Relaxed structures: Mg3S2Se

Films of Mg3S2Se with (100) faces were cut to different thicknesses. Each has the bulk's composition, and bare surfaces. Indices refer to the conventional cell of the ordered crystal (Immm). On the cubic axes of the simpler crystal in which S and Se aren't told apart, (100) is of the type {110}. The in-plane lattice was held at the bulk's, and all atoms relaxed.

Mg3S2Se (Immm), relaxed in MS-PBEl (VASP):
{"group": "Immm", "cell": {"a": 3.759, "b": 5.33, "c": 11.294}, "sites": [["Mg", "2a", 0, 0, 0], ["Mg", "4i", 0, 0, 0.325], ["S", "4j", 0, 0.5, 0.3335], ["Se", "2d", 0, 0.5, 0]]}

The (100) surface of Mg3S2Se (Immm), 3.7 Å film, relaxed in HSE06 (our DFT code):
12
Lattice="11.2168 0 0 0 5.2928 0 0 0 14.8624" pbc="T T F"
Se 5.608 0 6.021
S 1.781 0 6.518
S 9.436 0 6.518
Mg 5.608 2.646 6.767
Mg 1.826 2.646 7.105
Mg 9.391 2.646 7.105
Mg 3.783 0 7.757
Mg 7.434 0 7.757
Mg 0 0 8.096
S 3.828 2.646 8.345
S 7.389 2.646 8.345
Se 0 2.646 8.841

The (100) surface of Mg3S2Se (Immm), 3.7 Å film, relaxed in PBEsol (our DFT code):
12
Lattice="11.1879 0 0 0 5.279 0 0 0 14.8624" pbc="T T F"
Se 5.594 0 6.026
S 1.779 0 6.505
S 9.409 0 6.505
Mg 5.594 2.639 6.767
Mg 1.821 2.639 7.087
Mg 9.367 2.639 7.087
Mg 3.773 0 7.775
Mg 7.415 0 7.775
Mg 0 0 8.095
S 3.815 2.639 8.357
S 7.373 2.639 8.357
Se 0 2.639 8.836

The (100) surface of Mg3S2Se (Immm), 3.7 Å film, relaxed in r2SCAN (our DFT code):
12
Lattice="11.2341 0 0 0 5.3008 0 0 0 14.8624" pbc="T T F"
Se 5.617 0 6.034
S 1.787 0 6.518
S 9.447 0 6.518
Mg 5.617 2.65 6.768
Mg 1.83 2.65 7.096
Mg 9.404 2.65 7.096
Mg 3.787 0 7.766
Mg 7.447 0 7.766
Mg 0 0 8.094
S 3.83 2.65 8.344
S 7.404 2.65 8.344
Se 0 2.65 8.828

The (100) surface of Mg3S2Se (Immm), 3.7 Å film, relaxed in MS-PBEl (VASP):
12
Lattice="11.2937 0 0 0 5.3299 0 0 0 14.8624" pbc="T T F"
Se 5.647 0 6.002
S 1.792 0 6.514
S 9.502 0 6.514
Mg 5.647 2.665 6.765
Mg 1.836 2.665 7.117
Mg 9.458 2.665 7.117
Mg 3.811 0 7.745
Mg 7.483 0 7.745
Mg 0 0 8.098
S 3.855 2.665 8.348
S 7.439 2.665 8.348
Se 0 2.665 8.861

The (100) surface of Mg3S2Se (Immm), 5.6 Å film, relaxed in HSE06 (our DFT code):
18
Lattice="11.2168 0 0 0 5.2928 0 0 0 16.7248" pbc="T T F"
Se 5.608 0 6.393
S 1.864 0 6.515
S 9.352 0 6.515
Mg 1.935 2.646 6.665
Mg 5.608 2.646 6.716
Mg 9.281 2.646 6.665
Mg 0 0 8.362
Mg 3.654 0 8.362
Mg 7.563 0 8.362
Se 0 2.646 8.362
S 3.746 2.646 8.362
S 7.471 2.646 8.362
Mg 5.608 2.646 10.009
Mg 1.935 2.646 10.059
Mg 9.281 2.646 10.059
S 1.864 0 10.209
S 9.352 0 10.209
Se 5.608 0 10.332

The (100) surface of Mg3S2Se (Immm), 5.6 Å film, relaxed in PBEsol (our DFT code):
18
Lattice="11.1879 0 0 0 5.279 0 0 0 16.7248" pbc="T T F"
Se 5.594 0 6.396
S 1.858 0 6.516
S 9.33 0 6.516
Mg 1.932 2.639 6.654
Mg 5.594 2.639 6.707
Mg 9.256 2.639 6.654
Mg 0 0 8.362
Mg 3.648 0 8.362
Mg 7.54 0 8.362
Se 0 2.639 8.362
S 3.737 2.639 8.362
S 7.451 2.639 8.362
Mg 5.594 2.639 10.018
Mg 1.932 2.639 10.071
Mg 9.256 2.639 10.071
S 1.858 0 10.209
S 9.33 0 10.209
Se 5.594 0 10.329

The (100) surface of Mg3S2Se (Immm), 5.6 Å film, relaxed in r2SCAN (our DFT code):
18
Lattice="11.2341 0 0 0 5.3008 0 0 0 16.7248" pbc="T T F"
Se 5.617 0 6.393
S 1.868 0 6.514
S 9.366 0 6.514
Mg 1.937 2.65 6.662
Mg 5.617 2.65 6.711
Mg 9.297 2.65 6.662
Mg 0 0 8.362
Mg 3.662 0 8.362
Mg 7.572 0 8.362
Se 0 2.65 8.362
S 3.752 2.65 8.362
S 7.482 2.65 8.362
Mg 5.617 2.65 10.014
Mg 1.937 2.65 10.062
Mg 9.297 2.65 10.062
S 1.868 0 10.211
S 9.366 0 10.211
Se 5.617 0 10.332

The (100) surface of Mg3S2Se (Immm), 5.6 Å film, relaxed in MS-PBEl (VASP):
18
Lattice="11.2937 0 0 0 5.3299 0 0 0 16.7248" pbc="T T F"
Se 5.647 0 6.382
S 1.877 0 6.503
S 9.417 0 6.503
Mg 1.949 2.665 6.658
Mg 5.647 2.665 6.708
Mg 9.345 2.665 6.658
Mg 0 0 8.362
Mg 3.678 0 8.362
Mg 7.616 0 8.362
Se 0 2.665 8.362
S 3.772 2.665 8.362
S 7.521 2.665 8.362
Mg 5.647 2.665 10.017
Mg 1.949 2.665 10.067
Mg 9.345 2.665 10.067
S 1.877 0 10.222
S 9.417 0 10.222
Se 5.647 0 10.343

The (100) surface of Mg3S2Se (Immm), 7.4 Å film, relaxed in HSE06 (our DFT code):
24
Lattice="11.2168 0 0 0 5.2928 0 0 0 18.5872" pbc="T T F"
Se 5.608 0 6.311
S 1.871 0 6.4
S 9.346 0 6.4
Mg 1.931 2.646 6.77
Mg 9.286 2.646 6.77
Mg 5.608 2.646 6.899
Mg 0 0 7.989
Mg 3.668 0 8.078
Mg 7.549 0 8.078
Se 0 2.646 8.416
S 3.716 2.646 8.405
S 7.501 2.646 8.405
S 1.893 0 10.182
Se 5.608 0 10.171
S 9.324 0 10.182
Mg 1.94 2.646 10.509
Mg 9.277 2.646 10.509
Mg 5.608 2.646 10.599
Mg 0 0 11.688
Mg 3.677 0 11.818
Mg 7.539 0 11.818
S 3.737 2.646 12.187
S 7.479 2.646 12.187
Se 0 2.646 12.276

The (100) surface of Mg3S2Se (Immm), 7.4 Å film, relaxed in PBEsol (our DFT code):
24
Lattice="11.1879 0 0 0 5.279 0 0 0 18.5872" pbc="T T F"
Se 5.594 0 6.315
S 1.86 0 6.412
S 9.327 0 6.412
Mg 1.924 2.639 6.77
Mg 9.264 2.639 6.77
Mg 5.594 2.639 6.893
Mg 0 0 8.029
Mg 3.659 0 8.092
Mg 7.529 0 8.092
Se 0 2.639 8.438
S 3.709 2.639 8.421
S 7.479 2.639 8.421
Se 5.594 0 10.15
S 1.885 0 10.166
S 9.303 0 10.166
Mg 1.935 2.639 10.495
Mg 9.253 2.639 10.495
Mg 5.594 2.639 10.558
Mg 0 0 11.694
Mg 3.67 0 11.817
Mg 7.518 0 11.817
S 3.733 2.639 12.175
S 7.454 2.639 12.175
Se 0 2.639 12.273

The (100) surface of Mg3S2Se (Immm), 7.4 Å film, relaxed in r2SCAN (our DFT code):
24
Lattice="11.2341 0 0 0 5.3008 0 0 0 18.5872" pbc="T T F"
Se 5.617 0 6.313
S 1.873 0 6.409
S 9.361 0 6.409
Mg 1.933 2.65 6.765
Mg 9.302 2.65 6.765
Mg 5.617 2.65 6.883
Mg 0 0 8.004
Mg 3.677 0 8.084
Mg 7.557 0 8.084
Se 0 2.65 8.412
S 3.725 2.65 8.399
S 7.509 2.65 8.399
S 1.892 0 10.188
Se 5.617 0 10.175
S 9.342 0 10.188
Mg 1.94 2.65 10.503
Mg 9.294 2.65 10.503
Mg 5.617 2.65 10.583
Mg 0 0 11.704
Mg 3.684 0 11.822
Mg 7.55 0 11.822
S 3.744 2.65 12.179
S 7.49 2.65 12.179
Se 0 2.65 12.275

The (100) surface of Mg3S2Se (Immm), 7.4 Å film, relaxed in MS-PBEl (VASP):
24
Lattice="11.2937 0 0 0 5.3299 0 0 0 18.5872" pbc="T T F"
Se 5.647 0 6.294
S 1.886 0 6.373
S 9.408 0 6.373
Mg 1.945 2.665 6.753
Mg 9.349 2.665 6.753
Mg 5.647 2.665 6.89
Mg 0 0 7.959
Mg 3.691 0 8.063
Mg 7.602 0 8.063
Se 0 2.665 8.403
S 3.738 2.665 8.393
S 7.555 2.665 8.393
S 1.908 0 10.194
Se 5.647 0 10.184
S 9.385 0 10.194
Mg 1.955 2.665 10.525
Mg 9.338 2.665 10.525
Mg 5.647 2.665 10.628
Mg 0 0 11.697
Mg 3.702 0 11.834
Mg 7.591 0 11.834
S 3.761 2.665 12.215
S 7.533 2.665 12.215
Se 0 2.665 12.294

The (100) surface of Mg3S2Se (Immm), 9.3 Å film, relaxed in HSE06 (our DFT code):
30
Lattice="11.2168 0 0 0 5.2928 0 0 0 20.4496" pbc="T T F"
Se 5.608 0 6.344
S 1.856 0 6.486
S 9.361 0 6.486
Mg 1.925 2.646 6.72
Mg 9.292 2.646 6.72
Mg 5.608 2.646 6.778
Mg 0 0 8.213
Mg 3.66 0 8.213
Mg 7.556 0 8.213
Se 0 2.646 8.383
S 3.746 2.646 8.364
S 7.471 2.646 8.364
S 1.892 0 10.225
Se 5.608 0 10.225
S 9.324 0 10.225
Mg 1.977 2.646 10.225
Mg 5.608 2.646 10.225
Mg 9.24 2.646 10.225
Se 0 2.646 12.067
S 3.746 2.646 12.086
S 7.471 2.646 12.086
Mg 0 0 12.236
Mg 3.66 0 12.237
Mg 7.556 0 12.237
Mg 1.925 2.646 13.729
Mg 5.608 2.646 13.672
Mg 9.292 2.646 13.729
S 1.856 0 13.964
S 9.361 0 13.964
Se 5.608 0 14.105

The (100) surface of Mg3S2Se (Immm), 9.3 Å film, relaxed in PBEsol (our DFT code):
30
Lattice="11.1879 0 0 0 5.279 0 0 0 20.4496" pbc="T T F"
Se 5.594 0 6.353
S 1.848 0 6.494
S 9.34 0 6.494
Mg 1.921 2.639 6.715
Mg 9.267 2.639 6.715
Mg 5.594 2.639 6.772
Mg 0 0 8.234
Mg 3.653 0 8.224
Mg 7.535 0 8.224
Se 0 2.639 8.393
S 3.738 2.639 8.373
S 7.45 2.639 8.373
S 1.883 0 10.225
Se 5.594 0 10.225
S 9.304 0 10.225
Mg 1.972 2.639 10.225
Mg 5.594 2.639 10.225
Mg 9.216 2.639 10.225
Se 0 2.639 12.057
S 3.738 2.639 12.077
S 7.45 2.639 12.077
Mg 0 0 12.215
Mg 3.653 0 12.226
Mg 7.535 0 12.226
Mg 1.921 2.639 13.735
Mg 5.594 2.639 13.678
Mg 9.267 2.639 13.735
S 1.848 0 13.955
S 9.34 0 13.955
Se 5.594 0 14.097

The (100) surface of Mg3S2Se (Immm), 9.3 Å film, relaxed in r2SCAN (our DFT code):
30
Lattice="11.2341 0 0 0 5.3008 0 0 0 20.4496" pbc="T T F"
Se 5.617 0 6.343
S 1.86 0 6.484
S 9.374 0 6.484
Mg 1.928 2.65 6.713
Mg 9.306 2.65 6.713
Mg 5.617 2.65 6.769
Mg 0 0 8.213
Mg 3.669 0 8.213
Mg 7.565 0 8.213
Se 0 2.65 8.377
S 3.751 2.65 8.362
S 7.483 2.65 8.362
S 1.895 0 10.225
Se 5.617 0 10.225
S 9.339 0 10.225
Mg 1.975 2.65 10.225
Mg 5.617 2.65 10.225
Mg 9.259 2.65 10.225
Se 0 2.65 12.073
S 3.751 2.65 12.088
S 7.483 2.65 12.088
Mg 0 0 12.236
Mg 3.669 0 12.237
Mg 7.565 0 12.237
Mg 1.928 2.65 13.736
Mg 5.617 2.65 13.681
Mg 9.306 2.65 13.736
S 1.86 0 13.965
S 9.374 0 13.965
Se 5.617 0 14.107

The (100) surface of Mg3S2Se (Immm), 9.3 Å film, relaxed in MS-PBEl (VASP):
30
Lattice="11.2937 0 0 0 5.3299 0 0 0 20.4496" pbc="T T F"
Se 5.647 0 6.319
S 1.868 0 6.46
S 9.425 0 6.46
Mg 1.939 2.665 6.701
Mg 9.355 2.665 6.701
Mg 5.647 2.665 6.759
Mg 0 0 8.194
Mg 3.685 0 8.196
Mg 7.609 0 8.196
S 3.771 2.665 8.35
S 7.523 2.665 8.35
Se 0 2.665 8.369
S 1.907 0 10.225
Se 5.647 0 10.225
S 9.386 0 10.225
Mg 1.991 2.665 10.225
Mg 5.647 2.665 10.225
Mg 9.303 2.665 10.225
Se 0 2.665 12.081
S 3.771 2.665 12.1
S 7.523 2.665 12.1
Mg 0 0 12.256
Mg 3.685 0 12.254
Mg 7.609 0 12.254
Mg 1.939 2.665 13.749
Mg 5.647 2.665 13.69
Mg 9.355 2.665 13.749
S 1.868 0 13.99
S 9.425 0 13.99
Se 5.647 0 14.13
